Relaxed structures: GeSb2S4

In a sheet of GeSb2S4, every Sb atom was replaced by Sc or Bi. Each began in the structure of GeSb2S4, and the atoms and the in-plane lattice relaxed within its symmetry.

A sheet of GeSc2S4, relaxed in LDA (GPAW) (doubtful):
7
Lattice="3.5842 0 0 -1.7921 3.104 0 0 0 22.6714" pbc="T T F"
S 0 0 6.812
Sc 1.792 1.035 8.073
S 0 2.069 9.739
Sc 0 0 11.343
S 1.792 1.035 12.688
Ge 0 2.069 15.055
S 0 0 16.325

A sheet of GeBi2S4, relaxed in LDA (GPAW):
7
Lattice="3.8614 0 0 -1.9307 3.3441 0 0 0 23.4162" pbc="T T F"
S 0 0 6.74
Bi 1.931 1.115 8.229
S 0 2.229 10.116
Bi 0 0 11.993
S 1.931 1.115 13.536
Ge 0 2.229 15.489
S 0 0 16.591
